Computed properties of BaTi2HfO6 (R32)

The starting structure is that of LaAlO3 (R-3c), with Al replaced by Ti and La replaced by equal parts of Ba and Hf in one ordered arrangement.

How was it computed?
PBE: plane-wave DFT, gave the structure
SevenNet-0: machine-learned potential, relaxed for itself
r2SCAN: meta-GGA DFT, at the PBE geometry

Computing times, on virtual CPUs of a shared Intel Xeon (Granite Rapids) server
Method | k-points | One run
PBE | 7×7×7 | 1.9 min on 1 CPU
r2SCAN | 7×7×7 | 2.8 min on 2 CPUs
HSE06 | 4×4×4 | 3.4 min on 4 CPUs
SevenNet-0 | n/a | under 1 s on 1 CPU
One run is the wall time to compute the 10-atom cell from scratch, at fixed geometry with those k-points, plus any analysis of its bands, orbitals and charges, which differs between methods.

A machine-learned potential finds that this structure, once disturbed, distorts and gains at least 85 meV per atom. The density of states is a broadened average over interpolated bands, and can be 20% or more from the value at the Fermi level itself. PBE often misses the gap of magnetic compounds like this one. The spins were started parallel, and another order may lie lower.

Where are the atoms?
The crystal is trigonal, R32 (No. 155, hexagonal axes), with a = 5.640 Å, c = 13.626 Å. Its sites are O 9d (0, 0.4514, 0), 9e (0, 0.6394, 1/2); Ti 6c (0, 0, 0.2579); Ba 3a (0, 0, 0); Hf 3b (0, 0, 1/2).

What does the calculation predict?
Property | PBE | SevenNet-0 | r2SCAN
Formation energy (eV/atom) | −2.832 | −2.923 | n/a
Spin moment per atom (μB) | 0.17 | n/a | 0.19
Volume per atom (Å³) | 12.51 | 12.33 | n/a
Density of states at E_F (states/eV per atom) | 0.37 | n/a | 0.30

It has no band gap in PBE, and the states at the Fermi level are mainly Ti d.

What is known of its stability?
At 0 K, SevenNet-0 finds it unstable, with imaginary vibration at the zone centre (down to 188i cm⁻¹).